Co2Mn (I4/mcm)

This crystal was derived from Co2Cu (I4/mcm; itself made from Al2Cu by substitution) by replacing Cu by Mn.

Structure relaxed by PBEsol in the program VASP. Relaxed separately: the machine-learned potential PET-OMat-S.

Computing times, on virtual CPUs of a shared server
Method | k-points | One run
PBEsol (VASP) | 10×10×10 | 3 min on 6 CPUs
PET-OMat-S | n/a | under 1 s on 1 CPU
One run is the wall time to compute the 6-atom cell from scratch, at fixed geometry with those k-points, plus any analysis of its bands, orbitals and charges, which differs between methods.

A machine-learned potential finds that this structure, once disturbed, distorts and gains at least 264 meV per atom. The density of states is a broadened average over interpolated bands, and can be 20% or more from the value at the Fermi level itself. The formation energy's elemental references include antiferromagnetic fcc Mn. Bulk Co2Mn was computed with parallel spins. At its relaxed geometry under PBEsol, the lower of two antiparallel starts ends about 60 meV per magnetic atom higher, and no other order was tried.

{"space_group": "I4/mcm (No. 140)", "abc_angstrom": [5.525, 5.525, 4.231], "angles": [90, 90, 90], "sites": [["Co", "8h", 0.1433, 0.3567, 0], ["Mn", "4a", 0, 0, 0.25]]}

Method | Formation energy (eV/atom) | Spin moment per atom (μB) | Volume per atom (Å³) | Density of states at E_F (states/eV per atom)
PBEsol | 0.294 | 0.82 | 10.76 | 1.13
PET-OMat-S | 0.315 | n/a | 11.14 | n/a

It has no band gap in PBEsol, and the states at the Fermi level are mainly Co d and Mn d.

At 0 K, PET-OMat-S finds it unstable against strain. In PBEsol it is unstable against its elements.